Relaxed structures: MgSiP2

The amount of Mo in MgSiP2 was varied, by putting it in place of one Mg atom in cells of 64, 40 and 16 atoms. In each cell the atoms and the lattice relaxed.

MgSiP2 (I-42d), relaxed in BLYP (Quantum ESPRESSO):
{"group": "I-42d", "cell": {"a": 5.774, "c": 10.568}, "sites": [["Mg", "4a", 0, 0, 0], ["P", "8d", 0.2105, 0.25, 0.625], ["Si", "4b", 0, 0, 0.5]]}

MgSiP2 (I-42d), relaxed in HISS (our DFT code):
{"group": "I-42d", "cell": {"a": 5.699, "c": 10.152}, "sites": [["Mg", "4a", 0, 0, 0], ["P", "8d", 0.206, 0.25, 0.625], ["Si", "4b", 0, 0, 0.5]]}

Mo substituting for Mg in MgSiP2 (I-42d), 6.25% Mo, relaxed in r2SCAN (our DFT code):
{"group": "I-4", "cell": {"a": 11.35, "c": 20.66}, "sites": [["Mg", "2b", 0, 0, 0.5], ["Mg", "4f", 0, 0.5, 0.0013], ["Mg", "8g", 0.0007, 0.7495, 0.3753], ["Mg", "8g", 0.0024, 0.2472, 0.8757], ["Mg", "8g", 0.2484, 0.7511, 0.7501], ["Mo", "2a", 0, 0, 0], ["P", "8g", 0.1033, 0.8746, 0.6859], ["P", "8g", 0.1039, 0.3743, 0.1876], ["P", "8g", 0.1049, 0.8749, 0.19], ["P", "8g", 0.1059, 0.3766, 0.6868], ["P", "8g", 0.1149, 0.1372, 0.0594], ["P", "8g", 0.1244, 0.6472, 0.0635], ["P", "8g", 0.1245, 0.6448, 0.5621], ["P", "8g", 0.1281, 0.149, 0.562], ["Si", "2c", 0, 0.5, 0.25], ["Si", "2d", 0, 0.5, 0.75], ["Si", "4e", 0, 0, 0.2517], ["Si", "8g", 0.0014, 0.7519, 0.1265], ["Si", "8g", 0.0014, 0.2515, 0.6244], ["Si", "8g", 0.2466, 0.753, 0.0011]]}

Mo substituting for Mg in MgSiP2 (I-42d), 6.25% Mo, relaxed in PBEsol (our DFT code):
{"group": "I-4", "cell": {"a": 11.346, "c": 20.528}, "sites": [["Mg", "2b", 0, 0, 0.5], ["Mg", "4f", 0, 0.5, 0.0019], ["Mg", "8g", 0.0007, 0.7496, 0.3755], ["Mg", "8g", 0.003, 0.246, 0.8762], ["Mg", "8g", 0.2478, 0.7514, 0.7502], ["Mo", "2a", 0, 0, 0], ["P", "8g", 0.1033, 0.8743, 0.6854], ["P", "8g", 0.1042, 0.3744, 0.1876], ["P", "8g", 0.1051, 0.8749, 0.1907], ["P", "8g", 0.1067, 0.3774, 0.6865], ["P", "8g", 0.1128, 0.1365, 0.0588], ["P", "8g", 0.1242, 0.6477, 0.0638], ["P", "8g", 0.1243, 0.6444, 0.5619], ["P", "8g", 0.1285, 0.1494, 0.5617], ["Si", "2c", 0, 0.5, 0.25], ["Si", "2d", 0, 0.5, 0.75], ["Si", "4e", 0, 0, 0.2522], ["Si", "8g", 0.0016, 0.7523, 0.127], ["Si", "8g", 0.0018, 0.252, 0.6242], ["Si", "8g", 0.246, 0.7537, 0.0012]]}

Mo substituting for Mg in MgSiP2 (I-42d), 6.25% Mo, relaxed in HISS (our DFT code):
{"group": "I-4", "cell": {"a": 11.326, "c": 20.504}, "sites": [["Mg", "2b", 0, 0, 0.5], ["Mg", "4f", 0, 0.5, 0.0009], ["Mg", "8g", 0.0006, 0.7498, 0.3755], ["Mg", "8g", 0.0014, 0.2479, 0.8754], ["Mg", "8g", 0.2489, 0.7508, 0.75], ["Mo", "2a", 0, 0, 0], ["P", "8g", 0.1029, 0.8749, 0.6862], ["P", "8g", 0.1033, 0.3746, 0.1874], ["P", "8g", 0.1039, 0.8749, 0.1893], ["P", "8g", 0.1045, 0.376, 0.687], ["P", "8g", 0.1169, 0.14, 0.06], ["P", "8g", 0.1246, 0.6476, 0.0632], ["P", "8g", 0.1249, 0.6458, 0.5622], ["P", "8g", 0.1274, 0.1494, 0.562], ["Si", "2c", 0, 0.5, 0.25], ["Si", "2d", 0, 0.5, 0.75], ["Si", "4e", 0, 0, 0.2512], ["Si", "8g", 0.0008, 0.2511, 0.6245], ["Si", "8g", 0.0009, 0.7514, 0.126], ["Si", "8g", 0.247, 0.7527, 0.0007]]}

Mo substituting for Mg in MgSiP2 (I-42d), 6.25% Mo, relaxed in HSE06 (VASP):
{"group": "I-4", "cell": {"a": 11.33, "c": 20.581}, "sites": [["Mg", "2b", 0, 0, 0.5], ["Mg", "4f", 0, 0.5, 0.0012], ["Mg", "8g", 0.0006, 0.7498, 0.3754], ["Mg", "8g", 0.002, 0.2472, 0.8757], ["Mg", "8g", 0.2486, 0.751, 0.7501], ["Mo", "2a", 0, 0, 0], ["P", "8g", 0.1032, 0.8746, 0.686], ["P", "8g", 0.1037, 0.3745, 0.1875], ["P", "8g", 0.1045, 0.8748, 0.1897], ["P", "8g", 0.1055, 0.3765, 0.6868], ["P", "8g", 0.1153, 0.1383, 0.0595], ["P", "8g", 0.1245, 0.6474, 0.0634], ["P", "8g", 0.1247, 0.6451, 0.5621], ["P", "8g", 0.1279, 0.1492, 0.5619], ["Si", "2c", 0, 0.5, 0.25], ["Si", "2d", 0, 0.5, 0.75], ["Si", "4e", 0, 0, 0.2515], ["Si", "8g", 0.0012, 0.7517, 0.1263], ["Si", "8g", 0.0012, 0.2514, 0.6244], ["Si", "8g", 0.2466, 0.7531, 0.0009]]}

Mo substituting for Mg in MgSiP2 (I-42d), 10% Mo, relaxed in r2SCAN (our DFT code):
{"group": "I-4", "cell": {"a": 12.628, "c": 10.409}, "sites": [["Mg", "2c", 0, 0.5, 0.25], ["Mg", "8g", 0.0976, 0.8015, 0.7484], ["Mg", "8g", 0.0979, 0.3024, 0.003], ["Mo", "2b", 0, 0, 0.5], ["P", "8g", 0.0333, 0.6419, 0.6251], ["P", "8g", 0.0367, 0.1562, 0.382], ["P", "8g", 0.0584, 0.1351, 0.8786], ["P", "8g", 0.0711, 0.6564, 0.1262], ["P", "8g", 0.235, 0.2419, 0.6276], ["Si", "2a", 0, 0, 0], ["Si", "2d", 0, 0.5, 0.75], ["Si", "8g", 0.1002, 0.2964, 0.5029], ["Si", "8g", 0.1014, 0.8011, 0.2477]]}

Mo substituting for Mg in MgSiP2 (I-42d), 10% Mo, relaxed in PBEsol (our DFT code):
{"group": "I-4", "cell": {"a": 12.607, "c": 10.369}, "sites": [["Mg", "2c", 0, 0.5, 0.25], ["Mg", "8g", 0.0972, 0.8024, 0.7474], ["Mg", "8g", 0.0973, 0.303, 0.0038], ["Mo", "2b", 0, 0, 0.5], ["P", "8g", 0.0335, 0.642, 0.6252], ["P", "8g", 0.0353, 0.1551, 0.3836], ["P", "8g", 0.0583, 0.1356, 0.8792], ["P", "8g", 0.0719, 0.6559, 0.1265], ["P", "8g", 0.2357, 0.242, 0.6282], ["Si", "2a", 0, 0, 0], ["Si", "2d", 0, 0.5, 0.75], ["Si", "8g", 0.1002, 0.2958, 0.5036], ["Si", "8g", 0.1016, 0.8012, 0.2471]]}

Mo substituting for Mg in MgSiP2 (I-42d), 10% Mo, relaxed in HISS (our DFT code):
{"group": "I-4", "cell": {"a": 12.619, "c": 10.3}, "sites": [["Mg", "2c", 0, 0.5, 0.25], ["Mg", "8g", 0.0983, 0.698, 0.4983], ["Mg", "8g", 0.0984, 0.1989, 0.7506], ["Mo", "2a", 0, 0, 0], ["P", "8g", 0.0323, 0.3582, 0.8748], ["P", "8g", 0.0374, 0.841, 0.1198], ["P", "8g", 0.0589, 0.866, 0.6224], ["P", "8g", 0.0706, 0.3429, 0.374], ["P", "8g", 0.2341, 0.7587, 0.8736], ["Si", "2b", 0, 0, 0.5], ["Si", "2d", 0, 0.5, 0.75], ["Si", "8g", 0.1001, 0.7032, 0.9985], ["Si", "8g", 0.101, 0.1993, 0.2514]]}

Mo substituting for Mg in MgSiP2 (I-42d), 10% Mo, relaxed in HSE06 (VASP):
{"group": "I-4", "cell": {"a": 12.617, "c": 10.356}, "sites": [["Mg", "2a", 0, 0, 0], ["Mg", "8g", 0.0978, 0.3016, 0.4986], ["Mg", "8g", 0.098, 0.8024, 0.7524], ["Mo", "2c", 0, 0.5, 0.25], ["P", "8g", 0.0328, 0.1419, 0.3751], ["P", "8g", 0.0367, 0.6572, 0.1315], ["P", "8g", 0.0587, 0.6347, 0.6282], ["P", "8g", 0.0709, 0.1567, 0.8761], ["P", "8g", 0.2348, 0.7417, 0.3771], ["Si", "2b", 0, 0, 0.5], ["Si", "2d", 0, 0.5, 0.75], ["Si", "8g", 0.1002, 0.7964, 0.2522], ["Si", "8g", 0.1013, 0.301, 0.9981]]}

Mo substituting for Mg in MgSiP2 (I-42d), 25% Mo, relaxed in r2SCAN (our DFT code):
16
Lattice="2.7765 2.7887 5.2895 -2.7765 -2.7887 5.2895 5.5727 -5.5971 0" pbc="T T T"
P 3.974 -4.198 1.291
P 1.538 -1.5 1.417
Mo 0.005 -2.794 2.683
Si 2.781 -0.005 2.677
P 4.261 -6.852 3.911
P 1.322 -4.332 3.911
P 4.191 -1.178 3.951
P 1.372 1.168 3.951
Mg 2.777 -2.744 5.291
Si 0.012 -0.001 5.291
Si 5.551 -0.009 5.291
Mg 2.786 2.734 5.291
P 4.385 -4.198 6.58
P 1.248 -1.298 6.706
Mg 2.791 -5.592 7.924
Si 5.568 -2.803 7.89

Mo substituting for Mg in MgSiP2 (I-42d), 25% Mo, relaxed in PBEsol (our DFT code):
16
Lattice="2.7627 2.7892 5.2524 -2.7627 -2.7892 5.2524 5.5572 -5.6103 0" pbc="T T T"
P 3.973 -4.212 1.273
P 1.523 -1.529 1.427
Si 2.771 -0.008 2.649
Mo 0.008 -2.797 2.69
P 4.254 -6.867 3.875
P 1.32 -4.338 3.875
P 4.18 -1.182 3.912
P 1.361 1.166 3.912
Mg 2.761 -2.728 5.252
Si 0.016 0.002 5.258
Si 5.525 -0.018 5.258
Mg 2.781 2.712 5.252
P 4.363 -4.203 6.525
P 1.255 -1.276 6.679
Si 5.549 -2.813 7.83
Mg 2.787 -5.602 7.866

Mo substituting for Mg in MgSiP2 (I-42d), 25% Mo, relaxed in BLYP (Quantum ESPRESSO):
16
Lattice="2.8241 2.8355 5.4318 -2.8241 -2.8355 5.4318 5.6654 -5.6883 0" pbc="T T T"
P 4.05 -4.258 1.322
P 1.533 -1.514 1.455
Mo 0.004 -2.84 2.752
Si 2.828 -0.004 2.759
P 4.334 -6.996 4.02
P 1.34 -4.372 4.02
P 4.263 -1.214 4.058
P 1.394 1.205 4.058
Mg 2.839 -2.792 5.432
Si 0.025 -0.004 5.436
Si 5.632 -0.004 5.436
Mg 2.817 2.784 5.432
P 4.449 -4.275 6.754
P 1.3 -1.33 6.887
Mg 2.837 -5.684 8.131
Si 5.661 -2.848 8.092

Mo substituting for Mg in MgSiP2 (I-42d), 25% Mo, relaxed in HISS (our DFT code):
16
Lattice="2.7814 2.7816 5.2571 -2.7814 -2.7816 5.2571 5.5647 -5.5652 0" pbc="T T T"
P 3.955 -4.178 1.295
P 1.571 -1.47 1.385
Mo 0 -2.782 2.636
Si 2.782 0 2.652
P 4.236 -6.792 3.905
P 1.329 -4.338 3.905
P 4.188 -1.159 3.932
P 1.376 1.158 3.932
Mg 2.774 -2.742 5.257
Si 0.001 -0.001 5.255
Mg 2.79 2.741 5.257
P 4.392 -4.17 6.552
P 1.211 -1.312 6.642
Mg 2.783 -5.565 7.876
Si 5.564 -2.783 7.865
Si 2.781 -2.782 10.512

Mo substituting for Mg in MgSiP2 (I-42d), 25% Mo, relaxed in HSE06 (VASP):
16
Lattice="2.777 2.7808 5.2862 -2.777 -2.7808 5.2862 5.5591 -5.5666 0" pbc="T T T"
P 3.963 -4.182 1.295
P 1.553 -1.488 1.41
Mo 0.001 -2.782 2.661
Si 2.778 -0.001 2.673
P 4.245 -6.81 3.917
P 1.317 -4.32 3.917
P 4.187 -1.165 3.951
P 1.37 1.162 3.951
Mg 2.766 -2.728 5.284
Si 0.003 0 5.286
Si 5.554 -0.002 5.286
Mg 2.791 2.725 5.284
P 4.376 -4.168 6.581
P 1.227 -1.295 6.697
Mg 2.781 -5.565 7.916
Si 5.558 -2.785 7.898
